Relaxed structures from a DFT study of interstitial Na in C (Fd-3m)

They can include metastable forms and reference structures, such as a clean host or a free molecule. Learned potentials proposed many of the starting structures, and made any amorphous part.

A periodic cell (C280Na, charge +1), relaxed in r2SCAN:
281
Lattice="0 -7.1195 10.6792 -7.1195 -10.6792 0 10.6792 0 -7.1195" pbc="T T T"
C 4.029 -10.239 -6.651
C 9.35 -1.359 -6.651
C 3.126 -9.345 -5.766
C 4.896 -7.563 -5.784
C 6.675 -5.785 -5.786
C 8.455 -4.011 -5.782
C 8.456 -0.457 -5.766
C 2.228 -10.236 -4.885
C 4.01 -8.453 -4.888
C 5.784 -6.674 -4.898
C 7.564 -4.897 -4.896
C 5.784 -3.115 -4.896
C 9.346 -3.121 -4.891
C 7.564 -1.34 -4.888
C 3.117 -11.123 -4.002
C 1.334 -9.342 -4
C 4.897 -9.345 -4.003
C 3.113 -7.563 -4.003
C 6.673 -7.566 -4.011
C 4.89 -5.785 -4.011
C 6.673 -4.005 -4.009
C 4.896 -2.225 -4.005
C 8.455 -2.225 -4.005
C 6.673 -0.445 -4.001
C 2.226 -12.009 -3.119
C 0.444 -10.232 -3.114
C 4.005 -10.233 -3.114
C 2.223 -8.453 -3.113
C 5.783 -8.457 -3.121
C 0.444 -6.673 -3.111
C 3.999 -6.675 -3.12
C 7.562 -6.678 -3.125
C 2.225 -4.894 -3.115
C 5.778 -4.895 -3.125
C 4.007 -3.116 -3.116
C 7.564 -3.11 -3.122
C 5.784 -1.335 -3.114
C 3.118 -12.892 -2.236
C -2.223 -11.124 -2.224
C 1.334 -11.118 -2.228
C 4.895 -11.124 -2.227
C -0.446 -9.343 -2.223
C 3.111 -9.344 -2.226
C 1.333 -7.564 -2.224
C 4.883 -7.567 -2.237
C -0.445 -5.785 -2.222
C 3.11 -5.786 -2.229
C 6.662 -5.786 -2.245
C 1.339 -4.01 -2.224
C 4.894 -4.005 -2.228
C 8.455 -3.993 -2.244
C 3.121 -2.229 -2.224
C 6.674 -2.223 -2.227
C 2.229 -13.771 -1.358
C 7.561 -8.477 -1.358
C 5.762 -6.679 -1.358
C 7.555 -4.886 -1.373
C 0.444 -12.005 -1.342
C 4.007 -12.008 -1.338
C -1.335 -10.232 -1.335
C 2.222 -10.232 -1.336
C 5.783 -10.24 -1.338
C -3.111 -8.454 -1.333
C 0.444 -8.454 -1.334
C 3.997 -8.457 -1.338
C -1.334 -6.675 -1.333
C 2.222 -6.676 -1.336
C 0.447 -4.898 -1.333
C 3.997 -4.896 -1.343
C 2.231 -3.122 -1.335
C 5.785 -3.115 -1.336
C 4.008 -1.335 -1.335
C 8.454 -5.784 -0.577
C 3.167 -14.631 -0.497
C 1.335 -12.884 -0.457
C 6.623 -7.616 -0.497
C 4.875 -5.786 -0.458
C 4.906 -12.892 -0.448
C -3.999 -11.125 -0.443
C -0.447 -11.119 -0.446
C 3.114 -11.121 -0.447
C 4.882 -9.355 -0.449
C -2.223 -9.343 -0.445
C 1.333 -9.343 -0.445
C -4 -7.563 -0.443
C -0.445 -7.564 -0.445
C 3.108 -7.567 -0.447
C -2.223 -5.786 -0.444
C 1.334 -5.787 -0.445
C -0.442 -4.011 -0.443
C 3.114 -4.007 -0.447
C 6.674 -4.004 -0.446
C 1.348 -2.237 -0.442
C 4.894 -2.223 -0.446
C 7.456 -6.783 0.336
C 9.454 -4.785 0.335
C 0.436 -13.756 0.435
C 4.028 -13.771 0.441
C -1.341 -12.005 0.444
C 2.226 -12.004 0.442
C 5.79 -12.01 0.445
C -3.113 -10.232 0.445
C 0.444 -10.232 0.444
C 3.999 -10.237 0.444
C -1.334 -8.454 0.444
C 2.221 -8.455 0.444
C 5.761 -8.477 0.44
C -3.113 -6.675 0.445
C 0.445 -6.676 0.444
C 3.995 -6.678 0.441
C -1.333 -4.899 0.446
C 2.224 -4.897 0.443
C 5.747 -4.886 0.435
C 0.449 -3.123 0.448
C 3.998 -3.11 0.444
C 2.231 -1.337 0.448
C -4.886 -8.453 0.452
C 1.335 -14.553 1.334
C -4.006 -12.902 1.336
C -0.457 -12.884 1.335
C 3.126 -12.885 1.334
C -5.772 -11.127 1.347
C -2.228 -11.119 1.334
C 1.333 -11.119 1.335
C 4.894 -11.124 1.335
C 6.663 -9.363 1.335
C -3.999 -9.344 1.338
C -0.445 -9.343 1.334
C 3.109 -9.347 1.334
C 8.455 -7.695 1.336
C -2.223 -7.565 1.333
C 1.334 -7.565 1.333
C 4.875 -7.577 1.334
C -0.444 -5.787 1.334
C 3.111 -5.786 1.333
C 6.544 -5.784 1.334
Na 8.455 -5.784 1.335
C 10.366 -5.784 1.335
C 1.337 -4.009 1.335
C 4.876 -3.993 1.335
C -0.441 -2.237 1.346
C 4.043 -15.564 2.234
C -1.358 -13.771 2.229
C 2.234 -13.756 2.234
C -6.671 -12.017 2.231
C -3.119 -12.009 2.225
C 0.442 -12.004 2.228
C 4.009 -12.007 2.226
C -4.889 -10.234 2.23
C -1.335 -10.233 2.223
C 2.222 -10.233 2.225
C 5.779 -10.241 2.226
C -3.112 -8.455 2.223
C 0.445 -8.454 2.223
C 3.996 -8.461 2.225
C 7.556 -8.492 2.235
C -1.334 -6.676 2.222
C 2.224 -6.676 2.223
C 5.747 -6.684 2.234
C 0.447 -4.897 2.223
C 3.996 -4.892 2.226
C 2.225 -3.115 2.224
C 0.337 -15.465 2.334
C 9.454 -6.784 2.334
C 3.115 -14.683 3.115
C -5.782 -12.904 3.115
C -2.236 -12.892 3.117
C 1.334 -12.884 3.127
C 4.896 -12.902 3.115
C -4.004 -11.123 3.115
C -0.447 -11.118 3.116
C 3.114 -11.12 3.116
C 6.674 -11.128 3.116
C 8.456 -9.364 3.128
C -2.224 -9.347 3.109
C 1.334 -9.343 3.115
C 4.893 -9.345 3.115
C -0.444 -7.566 3.11
C 3.111 -7.566 3.116
C 6.674 -7.564 3.115
C -2.224 -5.786 3.11
C 1.338 -5.786 3.109
C 4.876 -5.783 3.126
C -0.442 -4.006 3.111
C 3.112 -4.003 3.114
C 1.335 -16.464 3.246
C -0.497 -14.631 3.166
C -1.357 -15.568 4.028
C 2.234 -15.564 4.042
C -3.12 -13.791 4.007
C 0.44 -13.77 4.028
C 4.004 -13.793 4.004
C -4.894 -12.014 4.005
C -1.337 -12.008 4.006
C 2.225 -12.005 4.012
C 5.785 -12.015 4.005
C -3.115 -10.239 4
C 0.445 -10.231 4.006
C 4.004 -10.233 4.005
C 7.565 -10.244 4.012
C -1.334 -8.461 3.996
C 2.224 -8.455 4.005
C 5.785 -8.454 4.005
C 0.452 -6.676 3.996
C 3.998 -6.675 4.01
C 7.555 -6.684 4.043
C -1.331 -4.893 3.995
C 2.229 -4.894 4
C 0.448 -3.113 3.999
C -0.457 -16.462 4.914
C -2.236 -14.68 4.907
C 1.333 -14.671 4.914
C -4.004 -12.902 4.895
C -0.448 -12.892 4.907
C 3.114 -12.901 4.896
C -2.225 -11.126 4.893
C 1.335 -11.118 4.899
C 4.894 -11.123 4.893
C -4.007 -9.355 4.883
C -0.444 -9.344 4.893
C 3.115 -9.343 4.895
C 6.674 -9.346 4.896
C -2.225 -7.576 4.875
C 1.337 -7.565 4.893
C 4.894 -7.564 4.897
C -0.433 -5.784 4.875
C 3.115 -5.784 4.895
C 1.347 -4.002 4.883
C -1.325 -6.684 5.746
C -3.118 -15.572 5.791
C 0.441 -15.57 5.795
C -4.888 -13.791 5.783
C -1.337 -13.79 5.793
C 2.224 -13.787 5.792
C -3.113 -12.014 5.785
C 0.445 -12.009 5.791
C 4.004 -12.013 5.783
C -1.333 -10.241 5.779
C 2.226 -10.232 5.786
C 0.446 -8.454 5.785
C 4.006 -8.455 5.785
C 2.233 -6.675 5.78
C 5.778 -6.675 5.794
C 0.468 -4.89 5.761
C -2.227 -16.463 6.681
C -4.001 -14.681 6.676
C -0.447 -14.681 6.681
C -2.225 -12.902 6.679
C 1.334 -12.9 6.68
C -4.003 -11.126 6.674
C -0.443 -11.125 6.677
C 3.115 -11.123 6.674
C -2.225 -9.362 6.663
C 1.338 -9.345 6.676
C -0.444 -7.564 6.674
C 3.12 -7.566 6.675
C 1.354 -5.784 6.663
C -3.113 -17.354 7.567
C -4.885 -15.571 7.563
C -1.336 -15.573 7.568
C -3.112 -13.793 7.567
C -1.333 -12.015 7.567
C -3.115 -10.243 7.562
C 0.453 -10.242 7.565
C -1.325 -8.492 7.556
C 2.235 -8.461 7.565
C 0.484 -6.684 7.556
C -4 -16.463 8.457
C -5.765 -14.672 8.454
C -2.223 -14.683 8.457
C -3.999 -12.901 8.456
C -2.223 -11.128 8.456
C -0.431 -9.363 8.456
C 1.355 -7.577 8.456
C -4.884 -17.357 9.348
C -4.885 -13.787 9.346
C -3.112 -12.015 9.346
C -1.33 -10.244 9.348
C 0.469 -8.478 9.35
C -5.765 -16.464 10.247
C -0.391 -7.617 10.287

A periodic cell (C280Na, charge -1), relaxed in r2SCAN with forces of up to 0.12 eV/Å left:
281
Lattice="0 -7.1195 10.6792 -7.1195 -10.6792 0 10.6792 0 -7.1195" pbc="T T T"
C 4.019 -10.241 -6.679
C 9.369 -1.36 -6.68
C 3.138 -9.359 -5.797
C 4.887 -7.565 -5.778
C 6.669 -5.781 -5.776
C 8.455 -4.002 -5.774
C 8.497 -0.494 -5.804
C 2.276 -10.287 -4.896
C 4.004 -8.459 -4.896
C 5.779 -6.673 -4.89
C 7.562 -4.894 -4.888
C 5.785 -3.121 -4.895
C 9.352 -3.119 -4.889
C 7.582 -1.357 -4.903
C 1.383 -9.388 -4.053
C 3.147 -11.155 -4.009
C 4.893 -9.345 -4.005
C 3.106 -7.569 -4.007
C 6.671 -7.563 -4.003
C 4.889 -5.786 -4.002
C 6.673 -4.007 -4.001
C 4.896 -2.231 -4.003
C 8.463 -2.232 -4.004
C 6.684 -0.472 -4.007
C 2.23 -12.017 -3.117
C 0.44 -10.22 -3.132
C 4.003 -10.236 -3.117
C 2.21 -8.454 -3.131
C 5.78 -8.452 -3.116
C 3.997 -6.675 -3.116
C 7.564 -6.675 -3.114
C 2.225 -4.889 -3.111
C 5.782 -4.897 -3.113
C 4.007 -3.116 -3.114
C 7.567 -3.118 -3.113
C 5.789 -1.345 -3.11
C 0.441 -6.582 -3.022
C 3.114 -12.904 -2.225
C -2.221 -11.127 -2.215
C 1.328 -11.116 -2.234
C 4.888 -11.117 -2.226
C -0.445 -9.317 -2.208
C 3.103 -9.338 -2.234
C 4.888 -7.563 -2.228
C 1.329 -7.549 -2.217
C 3.112 -5.782 -2.222
C 6.674 -5.785 -2.226
C 1.337 -3.992 -2.212
C 4.895 -4.006 -2.224
C 8.456 -4.006 -2.225
C 3.12 -2.224 -2.223
C 6.676 -2.229 -2.222
C -0.434 -5.708 -2.147
C 2.226 -13.795 -1.336
C 0.446 -12.01 -1.339
C 3.998 -12.009 -1.337
C -1.333 -10.224 -1.329
C 2.218 -10.228 -1.34
C 5.769 -10.222 -1.336
C 3.994 -8.45 -1.34
C 7.563 -8.454 -1.34
C -3.148 -8.442 -1.291
C 0.447 -8.44 -1.323
C 2.223 -6.671 -1.328
C 5.782 -6.676 -1.339
C -1.345 -6.637 -1.286
C 4.005 -4.895 -1.335
C 7.566 -4.897 -1.338
C 0.445 -4.846 -1.284
C 2.232 -3.11 -1.332
C 5.787 -3.117 -1.334
C 4.011 -1.337 -1.33
C 3.118 -14.684 -0.45
C 4.882 -9.338 -0.452
C 6.673 -7.567 -0.454
C 8.459 -5.788 -0.453
C 1.334 -12.902 -0.449
C 4.886 -12.897 -0.446
C -3.999 -11.123 -0.442
C -0.445 -11.119 -0.445
C 3.106 -11.119 -0.449
C -2.233 -9.337 -0.432
C 1.333 -9.336 -0.442
C -4.026 -7.56 -0.42
C 3.111 -7.559 -0.444
C -0.449 -7.549 -0.425
C -2.231 -5.766 -0.417
C 1.335 -5.772 -0.431
C 4.895 -5.786 -0.448
C -0.44 -3.979 -0.415
C 3.118 -4.004 -0.444
C 6.677 -4.007 -0.448
C 1.344 -2.222 -0.441
C 4.898 -2.226 -0.443
C 0.449 -13.794 0.44
C 4.003 -13.792 0.442
C -1.332 -12.011 0.444
C 2.221 -12.012 0.442
C 5.771 -12.007 0.446
C 0.444 -10.23 0.447
C 3.997 -10.232 0.442
C 2.223 -8.452 0.448
C 5.78 -8.459 0.433
C 4.005 -6.677 0.442
C 7.57 -6.681 0.432
C 2.229 -4.895 0.45
C 5.789 -4.899 0.439
C 9.353 -4.898 0.434
C 4.01 -3.117 0.444
C 2.235 -1.335 0.446
C -3.113 -10.231 0.451
C -4.904 -8.451 0.458
C -1.337 -8.448 0.455
C -3.123 -6.667 0.461
C 0.445 -6.667 0.457
C -1.336 -4.882 0.465
C 0.454 -3.108 0.46
C 1.344 -14.688 1.322
C -3.998 -12.905 1.334
C -0.444 -12.902 1.33
C 3.11 -12.903 1.332
C -5.772 -11.129 1.334
C -2.224 -11.121 1.336
C 1.331 -11.124 1.336
C 4.884 -11.125 1.333
C 6.672 -9.358 1.316
C -4.006 -9.342 1.34
C -0.446 -9.341 1.339
C 3.111 -9.344 1.335
C -2.228 -7.559 1.343
C 1.335 -7.562 1.34
C 4.896 -7.573 1.323
C 8.463 -7.575 1.315
C -0.445 -5.779 1.345
C 3.116 -5.786 1.332
C 6.683 -5.793 1.319
C 10.251 -5.79 1.315
C 1.34 -4.005 1.339
C 4.899 -4.007 1.328
C -0.427 -2.232 1.341
C 4.023 -15.575 2.206
C -1.329 -13.792 2.214
C 2.229 -13.799 2.219
C -6.652 -12.029 2.23
C -3.11 -12.01 2.223
C 0.444 -12.018 2.227
C 3.997 -12.015 2.226
C -4.892 -10.234 2.227
C -1.334 -10.232 2.227
C 2.221 -10.236 2.226
C 5.78 -10.241 2.218
C -3.117 -8.451 2.229
C 0.445 -8.454 2.228
C 4.005 -8.459 2.221
C 7.568 -8.485 2.191
C -1.336 -6.672 2.231
C 2.228 -6.676 2.226
C 5.794 -6.698 2.199
C 9.37 -6.685 2.193
C 0.448 -4.895 2.23
C 4.006 -4.901 2.213
C 7.583 -4.906 2.2
C 2.231 -3.121 2.223
C 1.378 -16.487 3.063
C -0.435 -14.688 3.086
C 3.145 -14.691 3.082
C -5.774 -12.912 3.114
C -2.222 -12.895 3.11
C 1.328 -12.914 3.121
C 4.889 -12.902 3.119
C -4.004 -11.121 3.115
C -0.447 -11.124 3.118
C 3.107 -11.129 3.117
C 6.67 -11.124 3.117
C 4.893 -9.357 3.107
C 8.461 -9.353 3.111
C -2.226 -9.341 3.115
C 1.333 -9.346 3.117
C -0.445 -7.564 3.117
C 3.119 -7.567 3.114
C 6.691 -7.619 3.06
C -2.226 -5.783 3.119
C 1.336 -5.786 3.115
C 4.901 -5.801 3.082
C -0.441 -4.006 3.118
C 3.112 -4.006 3.105
C -1.318 -15.6 3.894
C 7.635 -6.779 3.9
C 2.276 -15.577 3.951
C -3.139 -13.768 3.986
C 0.441 -13.813 4.018
C 4.003 -13.797 4.001
C -4.9 -12.008 4.005
C -1.335 -12.009 4.012
C 2.218 -12.022 4.009
C 5.78 -12.014 4.008
C -3.116 -10.228 4.004
C 0.444 -10.236 4.008
C 4 -10.242 4.004
C 7.567 -10.24 4.005
C -1.335 -8.453 4.004
C 2.226 -8.457 4.004
C 5.791 -8.48 3.983
C 0.447 -6.676 4.004
C 4.015 -6.68 4
C -1.332 -4.895 4.006
C 2.223 -4.896 4
C 0.448 -3.116 4.006
C -0.256 -16.625 4.735
C -2.297 -14.616 4.845
C 1.383 -14.734 4.85
C -4.02 -12.884 4.896
C -0.446 -12.889 4.92
C 3.105 -12.914 4.898
C -2.234 -11.113 4.897
C 1.333 -11.125 4.901
C 4.89 -11.129 4.897
C 3.111 -9.352 4.895
C 6.679 -9.356 4.89
C -4.01 -9.339 4.892
C -0.446 -9.343 4.894
C -2.225 -7.564 4.892
C 1.336 -7.568 4.893
C 4.898 -7.598 4.88
C -0.443 -5.786 4.893
C 3.108 -5.789 4.889
C 1.336 -4.004 4.894
C 0.729 -15.822 5.538
C -3.162 -15.57 5.785
Na -1.08 -15.538 5.818
C -4.902 -13.785 5.786
C 2.211 -13.812 5.785
C -3.15 -11.973 5.792
C 0.447 -12.006 5.797
C 3.998 -12.019 5.786
C -1.337 -10.23 5.785
C 2.224 -10.238 5.786
C 0.447 -8.457 5.782
C 4.002 -8.469 5.781
C 5.8 -6.784 5.76
C -1.331 -6.677 5.78
C 2.224 -6.68 5.781
C 0.448 -4.895 5.781
C -1.368 -13.643 5.881
C -2.295 -16.514 6.74
C -4.017 -14.672 6.682
C 1.33 -12.898 6.689
C -2.274 -12.825 6.702
C -4.029 -11.105 6.67
C -0.449 -11.109 6.687
C 3.114 -11.124 6.679
C -2.226 -9.343 6.67
C 1.335 -9.346 6.676
C -0.44 -7.567 6.668
C 3.108 -7.575 6.676
C 1.34 -5.785 6.67
C -0.621 -14.35 7.007
C -3.138 -17.372 7.59
C -4.895 -15.57 7.566
C -3.134 -13.771 7.586
C -1.344 -11.969 7.599
C -3.122 -10.232 7.558
C 0.447 -10.228 7.57
C -1.33 -8.458 7.555
C 2.225 -8.46 7.563
C 0.455 -6.678 7.554
C -1.367 -15.475 7.715
C -5.78 -14.683 8.448
C -4.016 -16.46 8.473
C -2.273 -14.654 8.534
C -4.019 -12.893 8.464
C -2.23 -11.102 8.468
C -0.442 -9.341 8.456
C 1.34 -7.567 8.452
C -4.895 -17.354 9.349
C 0.455 -8.456 9.342
C -4.903 -13.789 9.351
C -3.12 -12.005 9.354
C -1.333 -10.225 9.354
C -5.779 -16.466 10.234
C -0.429 -7.573 10.226

A periodic cell (C280Na, net moment 1 μB), relaxed in r2SCAN:
281
Lattice="0 -7.1195 10.6792 -7.1195 -10.6792 0 10.6792 0 -7.1195" pbc="T T T"
C 4.046 -10.251 -6.638
C 9.364 -1.38 -6.636
C 4.897 -7.567 -5.781
C 6.675 -5.787 -5.784
C 8.457 -4.015 -5.778
C 3.157 -9.348 -5.741
C 8.46 -0.49 -5.74
C 2.237 -10.245 -4.874
C 4.026 -8.459 -4.872
C 5.784 -6.675 -4.896
C 7.565 -4.9 -4.893
C 5.784 -3.118 -4.899
C 9.349 -3.132 -4.881
C 7.571 -1.359 -4.872
C 3.122 -11.128 -3.994
C 1.338 -9.345 -4.003
C 4.906 -9.342 -3.989
C 3.115 -7.566 -4.006
C 6.675 -7.565 -4.005
C 4.89 -5.786 -4.011
C 6.674 -4.007 -4.008
C 4.897 -2.224 -4.011
C 8.456 -2.239 -3.992
C 6.677 -0.448 -4.004
C 2.227 -12.013 -3.113
C 0.445 -10.23 -3.119
C 4.009 -10.235 -3.106
C 2.225 -8.454 -3.115
C 5.79 -8.457 -3.109
C 0.445 -6.677 -3.118
C 3.998 -6.676 -3.122
C 7.563 -6.677 -3.119
C 2.222 -4.9 -3.123
C 5.779 -4.896 -3.124
C 4.007 -3.117 -3.123
C 7.564 -3.119 -3.114
C 5.784 -1.332 -3.119
C 3.116 -12.897 -2.229
C -2.224 -11.122 -2.228
C 1.333 -11.114 -2.233
C 4.895 -11.124 -2.218
C -0.446 -9.341 -2.228
C 3.114 -9.344 -2.223
C 1.334 -7.565 -2.227
C 4.886 -7.565 -2.234
C -0.443 -5.788 -2.226
C 3.106 -5.786 -2.236
C 6.665 -5.785 -2.237
C 1.341 -4.015 -2.227
C 4.89 -4.005 -2.235
C 8.453 -4.001 -2.231
C 3.122 -2.232 -2.229
C 6.672 -2.219 -2.232
C 2.224 -13.774 -1.351
C 0.442 -11.994 -1.351
C 5.764 -6.675 -1.354
C 3.99 -4.898 -1.353
C 7.553 -4.887 -1.356
C 4.005 -12.012 -1.332
C -1.337 -10.228 -1.339
C 2.223 -10.231 -1.337
C 5.786 -10.236 -1.331
C -3.112 -8.452 -1.335
C 0.444 -8.453 -1.337
C 4.002 -8.455 -1.335
C 7.565 -8.469 -1.344
C -1.333 -6.676 -1.335
C 2.222 -6.677 -1.339
C 0.448 -4.902 -1.335
C 2.237 -3.131 -1.337
C 5.776 -3.107 -1.347
C 4.006 -1.334 -1.339
C 3.143 -14.65 -0.479
C 1.325 -12.869 -0.471
C -0.451 -11.111 -0.452
C 6.641 -7.593 -0.479
C 4.863 -5.78 -0.471
C 8.452 -5.784 -0.517
C 3.114 -4.011 -0.451
C 6.658 -3.988 -0.461
C 4.9 -12.898 -0.441
C -3.998 -11.125 -0.443
C 3.113 -11.12 -0.445
C -2.225 -9.339 -0.447
C 1.333 -9.341 -0.447
C 4.888 -9.349 -0.443
C -4.001 -7.563 -0.443
C -0.444 -7.564 -0.446
C 3.11 -7.566 -0.447
C -2.222 -5.787 -0.444
C 1.335 -5.789 -0.446
C -0.438 -4.017 -0.44
C 1.361 -2.254 -0.441
C 4.888 -2.217 -0.449
C 4.014 -13.781 0.445
C 0.42 -13.724 0.406
C -1.349 -11.991 0.439
C 2.22 -12.003 0.439
C 5.788 -12.012 0.448
C -3.116 -10.227 0.446
C 0.442 -10.227 0.442
C 4.001 -10.236 0.446
C -1.335 -8.452 0.444
C 2.222 -8.455 0.444
C 5.773 -8.465 0.445
C -3.112 -6.675 0.446
C 0.446 -6.677 0.445
C 3.995 -6.675 0.438
C 7.486 -6.739 0.359
C -1.332 -4.902 0.449
C 2.225 -4.9 0.444
C 5.717 -4.872 0.406
C 9.407 -4.815 0.358
C 3.988 -3.104 0.44
C 2.233 -1.339 0.45
C -4.886 -8.454 0.452
C 0.455 -3.132 0.452
C 1.267 -14.538 1.309
C -4.011 -12.897 1.336
C -0.475 -12.863 1.328
C 3.111 -12.895 1.335
C -2.234 -11.109 1.333
C 1.331 -11.115 1.333
C 4.893 -11.125 1.337
C 6.67 -9.358 1.338
C -4.001 -9.34 1.34
C -0.446 -9.34 1.334
C 3.113 -9.343 1.335
C 8.475 -7.685 1.349
C -2.223 -7.564 1.336
C 1.335 -7.565 1.335
C 4.888 -7.564 1.335
C -0.442 -5.789 1.337
C 3.111 -5.785 1.333
C 10.355 -5.804 1.348
C 6.531 -5.718 1.31
C 1.339 -4.013 1.339
C 4.858 -3.977 1.328
C -5.762 -11.13 1.356
C -0.435 -2.253 1.357
Na 8.438 -5.766 1.506
C 0.175 -15.302 2.136
C 4.037 -15.573 2.235
C 2.207 -13.771 2.227
C -1.402 -13.726 2.231
C -6.666 -12.022 2.237
C -3.135 -11.991 2.227
C 0.434 -11.997 2.223
C 4.003 -12.013 2.225
C -4.887 -10.23 2.239
C -1.339 -10.227 2.224
C 2.223 -10.231 2.224
C 5.783 -10.241 2.226
C -3.112 -8.453 2.227
C 0.445 -8.454 2.224
C 4.003 -8.454 2.224
C 7.566 -8.489 2.236
C -1.333 -6.677 2.226
C 2.225 -6.676 2.224
C 5.764 -6.659 2.228
C 0.449 -4.901 2.228
C 3.992 -4.886 2.223
C 2.223 -3.115 2.227
C 9.494 -6.825 2.384
C 3.105 -14.699 3.112
C -0.535 -14.593 3.127
C -5.782 -12.907 3.121
C -2.263 -12.864 3.114
C 1.324 -12.889 3.119
C 4.892 -12.907 3.114
C -4.01 -11.114 3.121
C -0.451 -11.113 3.116
C 3.113 -11.121 3.114
C 6.675 -11.13 3.118
C 8.464 -9.369 3.132
C -2.224 -9.342 3.116
C 1.335 -9.342 3.115
C 4.897 -9.344 3.114
C -0.443 -7.566 3.114
C 3.115 -7.563 3.115
C 6.691 -7.557 3.114
C -2.224 -5.788 3.115
C 1.338 -5.788 3.115
C 4.884 -5.775 3.12
C -0.441 -4.014 3.121
C 3.111 -4 3.116
C 1.511 -16.642 3.353
C -1.347 -15.56 4.007
C -3.124 -13.784 4.007
C 0.432 -13.78 4.006
C 3.999 -13.8 4
C -4.896 -12.013 4.011
C -1.344 -12.003 4.005
C 2.22 -12.009 4.005
C 5.783 -12.018 4.004
C -3.114 -10.234 4.006
C 0.444 -10.23 4.005
C 4.006 -10.233 4.003
C 7.568 -10.247 4.013
C -1.333 -8.456 4.003
C 2.227 -8.454 4.004
C 5.792 -8.452 4
C 0.45 -6.677 4.003
C 4.004 -6.671 4.005
C -1.332 -4.899 4.005
C 2.228 -4.894 4.003
C 0.448 -3.117 4.007
C 2.262 -15.605 4.053
C 7.597 -6.713 4.055
C -0.435 -16.462 4.891
C -2.232 -14.68 4.9
C 1.332 -14.693 4.889
C -4.008 -12.902 4.9
C -0.448 -12.894 4.898
C 3.11 -12.907 4.89
C -2.225 -11.122 4.898
C 1.334 -11.12 4.895
C 4.894 -11.126 4.892
C -4 -9.35 4.895
C -0.444 -9.344 4.897
C 3.117 -9.344 4.892
C 6.679 -9.35 4.898
C -2.224 -7.572 4.887
C 1.338 -7.565 4.895
C 4.901 -7.561 4.891
C -0.437 -5.787 4.889
C 3.118 -5.784 4.894
C 1.343 -4.006 4.891
C -3.115 -15.571 5.787
C 0.447 -15.575 5.782
C -4.894 -13.793 5.788
C -1.336 -13.791 5.785
C 2.22 -13.798 5.778
C -3.114 -12.014 5.787
C 0.443 -12.012 5.785
C 4.001 -12.017 5.778
C -1.333 -10.239 5.784
C 2.226 -10.234 5.782
C 0.448 -8.456 5.787
C 4.01 -8.454 5.779
C -1.328 -6.682 5.768
C 2.233 -6.675 5.781
C 5.79 -6.672 5.781
C 0.46 -4.893 5.773
C -2.222 -16.463 6.672
C -4.002 -14.683 6.677
C -0.445 -14.683 6.672
C -2.224 -12.904 6.676
C 1.332 -12.907 6.669
C -4.003 -11.126 6.677
C -0.442 -11.127 6.676
C 3.114 -11.126 6.669
C -2.221 -9.359 6.672
C 1.34 -9.348 6.676
C -0.44 -7.569 6.681
C 3.123 -7.566 6.671
C 1.351 -5.787 6.669
C -3.11 -17.353 7.562
C -4.887 -15.573 7.565
C -1.333 -15.572 7.561
C -3.113 -13.793 7.566
C -1.333 -12.017 7.566
C -3.113 -10.243 7.567
C 0.454 -10.246 7.566
C -1.319 -8.491 7.566
C 2.238 -8.463 7.563
C 0.482 -6.689 7.564
C -3.998 -16.464 8.455
C -5.772 -14.678 8.457
C -2.223 -14.683 8.453
C -4.001 -12.903 8.457
C -2.221 -11.131 8.458
C -0.424 -9.369 8.462
C 1.36 -7.584 8.46
C -4.881 -17.359 9.348
C -4.889 -13.791 9.346
C -3.112 -12.017 9.347
C -1.326 -10.25 9.351
C 0.492 -8.501 9.359
C -5.762 -16.471 10.25
C -0.352 -7.658 10.3
